Relaxed structures: Ca2MnAlO5

In Ca2MnAlO5, one Al atom in 4 was replaced by Si or Sn. All runs used one cell of 36 atoms, in which the atoms and the lattice relaxed.

Ca2MnAlO5 (Cm), spin-polarized, relaxed in r2SCAN:
{"group": "Cm", "cell": {"a": 7.671, "b": 14.589, "c": 5.286, "beta": 133.55}, "sites": [["Al", "2a", 0.1752, 0.5, 0.4596], ["Al", "2a", 0.3247, 0, 0.6091], ["Ca", "4b", 0.2199, 0.1399, 0.9715], ["Ca", "4b", 0.2801, 0.3601, 0.0317], ["Mn", "4b", 0.25, 0.25, 0.492], ["O", "2a", 0.1059, 0.5, 0.7235], ["O", "2a", 0.3941, 0, 0.0117], ["O", "4b", 0.0035, 0.2631, 0.497], ["O", "4b", 0.1805, 0.1029, 0.395], ["O", "4b", 0.3195, 0.3971, 0.5339], ["O", "4b", 0.4965, 0.2369, 0.99]]}

Ca2MnAlO5 (Cm), spin-polarized, relaxed in PBEsol:
{"group": "Cm", "cell": {"a": 7.649, "b": 14.487, "c": 5.268, "beta": 133.52}, "sites": [["Al", "2a", 0.1757, 0.5, 0.4597], ["Al", "2a", 0.3243, 0, 0.6084], ["Ca", "4b", 0.2193, 0.1406, 0.9715], ["Ca", "4b", 0.2807, 0.3594, 0.0328], ["Mn", "4b", 0.25, 0.25, 0.4919], ["O", "2a", 0.109, 0.5, 0.7291], ["O", "2a", 0.391, 0, 0.0111], ["O", "4b", 0.0041, 0.2635, 0.498], ["O", "4b", 0.1796, 0.1041, 0.3919], ["O", "4b", 0.3204, 0.3959, 0.5328], ["O", "4b", 0.4959, 0.2365, 0.9897]]}

Ca2MnAlO5 (Cm), spin-polarized, relaxed in r2SCAN+rVV10:
{"group": "Cm", "cell": {"a": 7.651, "b": 14.537, "c": 5.271, "beta": 133.54}, "sites": [["Al", "2a", 0.1759, 0, 0.3917], ["Al", "2a", 0.3241, 0.5, 0.54], ["Ca", "4b", 0.2206, 0.36, 0.969], ["Ca", "4b", 0.2794, 0.14, 0.0278], ["Mn", "4b", 0.25, 0.25, 0.508], ["O", "2a", 0.1062, 0, 0.9882], ["O", "2a", 0.3938, 0.5, 0.2759], ["O", "4b", 0.0036, 0.2365, 0.01], ["O", "4b", 0.1799, 0.3968, 0.4657], ["O", "4b", 0.3201, 0.1032, 0.606], ["O", "4b", 0.4964, 0.2635, 0.5027]]}

Si substituting for Al in Ca2MnAlO5 (Cm), 1 in 4, spin-polarized, relaxed in r2SCAN:
36
Lattice="0 5.5457 -5.2801 0 -5.5475 -5.2821 -7.4241 -2.7728 2.6401" pbc="T T T"
O -2.211 -0.406 -8.115
Ca -5.82 -2.599 -7.892
Ca -1.604 -2.599 -7.892
O -0.151 1.379 -6.614
O -3.712 0.801 -5.995
O -5.208 -2.368 -5.51
O -2.216 -2.368 -5.51
O -2.224 3.169 -5.435
Mn -7.41 -2.771 -5.308
Mn -0.014 -2.771 -5.308
Ca -5.81 -0.162 -5.302
Ca -1.614 -0.162 -5.302
Mn -0.057 2.78 -5.3
Al -3.712 -3.147 -5.144
Al -3.712 2.349 -5.108
O -7.213 -4.137 -3.977
O -0.211 -4.137 -3.977
O -7.246 1.399 -3.978
O -0.178 1.399 -3.978
O -3.712 -3.61 -3.405
O -3.712 1.87 -3.315
O -5.213 -5.952 -2.835
O -5.072 -0.38 -2.822
O -2.352 -0.38 -2.822
Ca -5.796 -2.62 -2.632
Ca -1.628 -2.62 -2.632
Al -3.712 -5.158 -2.476
Si -3.712 0.414 -2.478
O -7.273 -4.166 -1.334
O -7.22 1.364 -1.338
O -0.204 1.364 -1.338
O -3.712 0.828 -0.845
O -5.2 -2.376 -0.155
Mn -7.367 -2.766 -0.02
Ca -5.806 -0.155 0.051
Ca -1.618 -0.155 0.051

Si substituting for Al in Ca2MnAlO5 (Cm), 1 in 4, spin-polarized, relaxed in PBEsol:
36
Lattice="0 5.5172 -5.2489 0 -5.5191 -5.2509 -7.4083 -2.7586 2.6244" pbc="T T T"
O -2.196 -0.408 -8.086
Ca -5.816 -2.586 -7.836
Ca -1.593 -2.586 -7.836
O -0.153 1.37 -6.57
O -3.704 0.769 -5.939
O -5.211 -2.355 -5.488
O -2.197 -2.355 -5.488
O -2.209 3.158 -5.43
Mn -7.4 -2.757 -5.273
Mn -0.008 -2.757 -5.273
Ca -5.805 -0.164 -5.259
Ca -1.604 -0.164 -5.259
Mn -0.068 2.765 -5.265
Al -3.704 -3.127 -5.112
Al -3.704 2.341 -5.085
O -7.2 -4.113 -3.949
O -0.209 -4.113 -3.949
O -7.225 1.394 -3.949
O -0.183 1.394 -3.949
O -3.704 -3.567 -3.363
O -3.704 1.887 -3.282
O -5.213 -5.925 -2.837
O -5.07 -0.382 -2.828
O -2.338 -0.382 -2.828
Ca -5.79 -2.602 -2.614
Ca -1.618 -2.602 -2.614
Al -3.704 -5.137 -2.461
Si -3.704 0.408 -2.469
O -7.256 -4.147 -1.322
O -7.209 1.353 -1.325
O -0.199 1.353 -1.325
O -3.704 0.802 -0.824
O -5.199 -2.359 -0.181
Mn -7.34 -2.752 -0.016
Ca -5.802 -0.154 0.05
Ca -1.606 -0.154 0.05

Si substituting for Al in Ca2MnAlO5 (Cm), 1 in 4, spin-polarized, relaxed in r2SCAN+rVV10:
36
Lattice="0 5.5333 -5.2649 0 -5.5349 -5.2666 -7.3934 -2.7666 2.6324" pbc="T T T"
O -2.198 -0.408 -8.094
Ca -5.797 -2.597 -7.87
Ca -1.596 -2.597 -7.87
O -0.155 1.376 -6.594
O -3.697 0.795 -5.973
O -5.191 -2.36 -5.495
O -2.203 -2.36 -5.495
O -2.211 3.166 -5.425
Mn -7.38 -2.765 -5.292
Mn -0.014 -2.765 -5.292
Ca -5.787 -0.159 -5.285
Ca -1.606 -0.159 -5.285
Mn -0.053 2.774 -5.284
Al -3.697 -3.138 -5.128
Al -3.697 2.347 -5.095
O -7.178 -4.127 -3.964
O -0.215 -4.127 -3.964
O -7.208 1.397 -3.965
O -0.186 1.397 -3.965
O -3.697 -3.598 -3.39
O -3.697 1.869 -3.303
O -5.195 -5.941 -2.829
O -5.056 -0.381 -2.818
O -2.337 -0.381 -2.818
Ca -5.773 -2.618 -2.622
Ca -1.62 -2.618 -2.622
Al -3.697 -5.149 -2.468
Si -3.697 0.411 -2.471
O -7.239 -4.157 -1.329
O -7.183 1.36 -1.333
O -0.21 1.36 -1.333
O -3.697 0.822 -0.839
O -5.182 -2.367 -0.16
Mn -7.341 -2.76 -0.019
Ca -5.782 -0.151 0.05
Ca -1.611 -0.151 0.05

Sn substituting for Al in Ca2MnAlO5 (Cm), 1 in 4, spin-polarized, relaxed in r2SCAN:
36
Lattice="0 5.5624 -5.3261 0 -5.5601 -5.3237 -7.5321 -2.7812 2.663" pbc="T T T"
O -2.251 -0.35 -8.167
Ca -5.912 -2.547 -7.972
Ca -1.62 -2.547 -7.972
O -0.207 1.359 -6.681
O -3.766 0.821 -6.013
O -3.766 -4.818 -5.861
O -5.269 -2.407 -5.562
O -2.263 -2.407 -5.562
O -2.26 3.226 -5.584
Ca -5.9 -0.165 -5.396
Ca -1.632 -0.165 -5.396
Mn -0.026 2.771 -5.36
Mn -7.471 -2.782 -5.347
Mn -0.061 -2.782 -5.347
Al -3.766 2.436 -5.216
Al -3.766 -3.147 -5.095
O -7.369 -4.16 -4.01
O -0.163 -4.16 -4.01
O -7.305 1.405 -4.018
O -0.227 1.405 -4.018
O -3.766 2.124 -3.397
O -3.766 -3.532 -3.331
O -5.411 -0.49 -2.988
O -2.121 -0.49 -2.988
O -5.281 -5.912 -2.841
Ca -5.929 -2.709 -2.618
Ca -1.603 -2.709 -2.618
Al -3.766 -5.131 -2.472
Sn -3.766 0.349 -2.489
O -7.325 -4.203 -1.355
O -7.334 1.36 -1.35
O -0.198 1.36 -1.35
O -5.272 -2.337 -0.258
Mn -7.506 -2.792 -0.034
Ca -5.937 -0.167 0.126
Ca -1.596 -0.167 0.126

Sn substituting for Al in Ca2MnAlO5 (Cm), 1 in 4, spin-polarized, relaxed in PBEsol:
36
Lattice="0 5.5225 -5.2866 0 -5.5179 -5.2819 -7.5273 -2.7612 2.6433" pbc="T T T"
O -2.236 -0.345 -8.118
Ca -5.904 -2.535 -7.912
Ca -1.623 -2.535 -7.912
O -0.217 1.346 -6.635
O -3.764 0.786 -5.947
O -3.764 -4.803 -5.78
O -5.282 -2.384 -5.52
O -2.245 -2.384 -5.52
O -2.238 3.191 -5.55
Ca -5.899 -0.159 -5.355
Ca -1.628 -0.159 -5.355
Mn -7.474 -2.761 -5.311
Mn -0.053 -2.761 -5.311
Mn -0.027 2.75 -5.324
Al -3.764 2.419 -5.173
Al -3.764 -3.118 -5.055
O -7.368 -4.126 -3.981
O -0.159 -4.126 -3.981
O -7.31 1.397 -3.991
O -0.218 1.397 -3.991
O -3.764 2.135 -3.351
O -3.764 -3.472 -3.277
O -5.479 -0.457 -2.946
O -2.048 -0.457 -2.946
O -5.291 -5.868 -2.832
Ca -5.929 -2.688 -2.603
Ca -1.598 -2.688 -2.603
Al -3.764 -5.097 -2.456
Sn -3.764 0.317 -2.475
O -7.31 -4.177 -1.348
O -7.343 1.352 -1.343
O -0.184 1.352 -1.343
O -5.289 -2.332 -0.263
Mn -7.5 -2.773 -0.037
Ca -5.934 -0.167 0.108
Ca -1.593 -0.167 0.108

Sn substituting for Al in Ca2MnAlO5 (Cm), 1 in 4, spin-polarized, relaxed in r2SCAN+rVV10:
36
Lattice="0 5.5484 -5.309 0 -5.5462 -5.3067 -7.5046 -2.7742 2.6545" pbc="T T T"
O -2.238 -0.349 -8.142
Ca -5.89 -2.545 -7.948
Ca -1.614 -2.545 -7.948
O -0.21 1.355 -6.66
O -3.752 0.814 -5.987
O -3.752 -4.81 -5.834
O -2.247 3.219 -5.568
O -5.254 -2.4 -5.544
O -2.251 -2.4 -5.544
Ca -5.88 -0.163 -5.378
Ca -1.625 -0.163 -5.378
Mn -7.446 -2.775 -5.331
Mn -0.058 -2.775 -5.331
Mn -0.028 2.764 -5.344
Al -3.752 2.432 -5.198
Al -3.752 -3.137 -5.077
O -7.339 -4.149 -3.998
O -0.165 -4.149 -3.998
O -7.272 1.402 -4.005
O -0.232 1.402 -4.005
O -3.752 2.123 -3.38
O -3.752 -3.518 -3.313
O -5.397 -0.49 -2.979
O -2.108 -0.49 -2.979
O -5.267 -5.898 -2.833
Ca -5.909 -2.704 -2.614
Ca -1.595 -2.704 -2.614
Al -3.752 -5.12 -2.463
Sn -3.752 0.344 -2.479
O -7.294 -4.194 -1.351
O -7.3 1.356 -1.346
O -0.205 1.356 -1.346
O -5.257 -2.329 -0.259
Mn -7.476 -2.784 -0.035
Ca -5.917 -0.162 0.119
Ca -1.587 -0.162 0.119
